Relaxed structures: Ta8Ru

Biaxial strain was applied to Ta8Ru in the (100) plane. Positive strain is tensile. The atoms and the rest of the lattice relaxed, so that the only stress is the imposed one.

Ta8Ru (I4/mmm), relaxed in PBEsol (VASP):
{"group": "I4/mmm", "cell": {"a": 9.751, "c": 3.238}, "sites": [["Ru", "2a", 0, 0, 0], ["Ta", "8h", 0.1632, 0.1632, 0.5], ["Ta", "8i", 0, 0.3327, 0]]}

Ta8Ru (I4/mmm), -3% biaxial strain in the (100) plane, relaxed in r2SCAN (VASP):
{"group": "Immm", "cell": {"a": 3.151, "b": 9.55, "c": 10.191}, "sites": [["Ru", "2a", 0, 0, 0], ["Ta", "4g", 0, 0.3338, 0], ["Ta", "4i", 0, 0, 0.3319], ["Ta", "8l", 0, 0.336, 0.3383]]}

Ta8Ru (I4/mmm), -3% biaxial strain in the (100) plane, relaxed in PBEsol (VASP):
{"group": "Immm", "cell": {"a": 3.141, "b": 9.459, "c": 10.097}, "sites": [["Ru", "2a", 0, 0, 0], ["Ta", "4g", 0, 0.3335, 0], ["Ta", "4i", 0, 0, 0.3316], ["Ta", "8l", 0, 0.3359, 0.338]]}

Ta8Ru (I4/mmm), -1.5% biaxial strain in the (100) plane, relaxed in r2SCAN (VASP):
{"group": "Immm", "cell": {"a": 3.199, "b": 9.698, "c": 10.012}, "sites": [["Ru", "2a", 0, 0, 0], ["Ta", "4g", 0, 0.3337, 0], ["Ta", "4i", 0, 0, 0.3326], ["Ta", "8l", 0, 0.3364, 0.3376]]}

Ta8Ru (I4/mmm), -1.5% biaxial strain in the (100) plane, relaxed in PBEsol (VASP):
{"group": "Immm", "cell": {"a": 3.19, "b": 9.605, "c": 9.921}, "sites": [["Ru", "2a", 0, 0, 0], ["Ta", "4g", 0, 0.3334, 0], ["Ta", "4i", 0, 0, 0.3322], ["Ta", "8l", 0, 0.3362, 0.3374]]}

Ta8Ru (I4/mmm), +1.5% biaxial strain in the (100) plane, relaxed in r2SCAN (VASP):
{"group": "Immm", "cell": {"a": 3.297, "b": 9.683, "c": 9.993}, "sites": [["Ru", "2a", 0, 0, 0], ["Ta", "4g", 0, 0.3344, 0], ["Ta", "4i", 0, 0, 0.3325], ["Ta", "8l", 0, 0.3363, 0.3374]]}

Ta8Ru (I4/mmm), +1.5% biaxial strain in the (100) plane, relaxed in PBEsol (VASP):
{"group": "Immm", "cell": {"a": 3.287, "b": 9.592, "c": 9.897}, "sites": [["Ru", "2a", 0, 0, 0], ["Ta", "4g", 0, 0.3337, 0], ["Ta", "4i", 0, 0, 0.332], ["Ta", "8l", 0, 0.3362, 0.3373]]}

Ta8Ru (I4/mmm), +3% biaxial strain in the (100) plane, relaxed in r2SCAN (VASP):
{"group": "Immm", "cell": {"a": 3.346, "b": 9.532, "c": 10.141}, "sites": [["Ru", "2a", 0, 0, 0], ["Ta", "4g", 0, 0.3354, 0], ["Ta", "4i", 0, 0, 0.3315], ["Ta", "8l", 0, 0.3356, 0.3377]]}

Ta8Ru (I4/mmm), +3% biaxial strain in the (100) plane, relaxed in PBEsol (VASP):
{"group": "Immm", "cell": {"a": 3.335, "b": 9.452, "c": 10.044}, "sites": [["Ru", "2a", 0, 0, 0], ["Ta", "4g", 0, 0.3344, 0], ["Ta", "4i", 0, 0, 0.3315], ["Ta", "8l", 0, 0.3356, 0.3375]]}

Ta8Ru (I4/mmm), +3% biaxial strain in the (100) plane, other dimensions held, relaxed in r2SCAN (VASP):
{"group": "Immm", "cell": {"a": 3.346, "b": 9.845, "c": 10.141}, "sites": [["Ru", "2a", 0, 0, 0], ["Ta", "4g", 0, 0.3346, 0], ["Ta", "4i", 0, 0, 0.3329], ["Ta", "8l", 0, 0.3365, 0.3374]]}

Ta8Ru (I4/mmm), +3% biaxial strain in the (100) plane, other dimensions held, relaxed in PBEsol (VASP):
{"group": "Immm", "cell": {"a": 3.335, "b": 9.751, "c": 10.044}, "sites": [["Ru", "2a", 0, 0, 0], ["Ta", "4g", 0, 0.3339, 0], ["Ta", "4i", 0, 0, 0.3322], ["Ta", "8l", 0, 0.3364, 0.3374]]}
